Monoclinic NaCu2PSeS3 from first principles

This crystal was modelled from NaCu2PS4 (I-42m) by replacing 25% of the S by Se in an ordered pattern.

Our DFT code relaxed the cell in HSE06, with our DFT code's soft PAW datasets, plane waves to 420 eV, Gaussian smearing of 0.02 eV, and energies, forces and stresses corrected to twice the k-points along each axis by r2SCAN's change. That geometry also served for PBEsol+U (VASP; U = 5.2 eV on Cu d). A copy was also relaxed with r2SCAN (our DFT code).

Computing times, on virtual CPUs of a shared Intel Xeon server
Method | k-points | One run
HSE06 (our DFT code) | 4×4×4 | 2.5 min on 2 CPUs
r2SCAN (our DFT code) | 6×6×6 | 3.6 min on 1 CPU
PBEsol+U (VASP) | 6×6×6 | not given
One run is the wall time to compute the 8-atom cell from scratch, at fixed geometry with those k-points, plus any analysis of its bands, orbitals and charges, which differs between methods. Semilocal runs correct the energies, forces and stresses of HSE06 (our DFT code) for a coarse k-mesh, and a single run's time leaves them out.

The formation energy's elemental references include orthorhombic P and the S8 molecule.

{"space_group": "Cm (No. 8)", "abc_angstrom": [8.258, 8.449, 6.109], "angles": [90, 131.1, 90], "sites": [["Na", "2a", 0.9875, 0, 0.9483], ["P", "2a", 0.4931, 0, 0.0001], ["Se", "2a", 0.8466, 0, 0.2735], ["S", "4b", 0.366, 0.1981, 0.7405], ["S", "2a", 0.4246, 0, 0.2687], ["Cu", "4b", 0.0081, 0.2602, 0.5142]]}

Na has 3 S at 2.73 to 2.75 and 1 Se at 2.89 Å; Cu has 3 S at 2.34 to 2.36 and 1 Se at 2.49 Å; P has 3 S at 2.06 and 1 Se at 2.21 Å.

At 0 K, HSE06 finds no imaginary vibration at the zone centre.

Band gap (eV): HSE06 gives 2.77, r2SCAN gives 1.79, PBEsol+U gives 1.87
Formation energy (eV/atom): HSE06 gives −0.566, r2SCAN gives −0.557
Volume per atom (Å³): HSE06 gives 20.07, r2SCAN gives 19.65
Harmonic-mean electron mass (m_e): r2SCAN gives 1.881

In HSE06 the gap is indirect.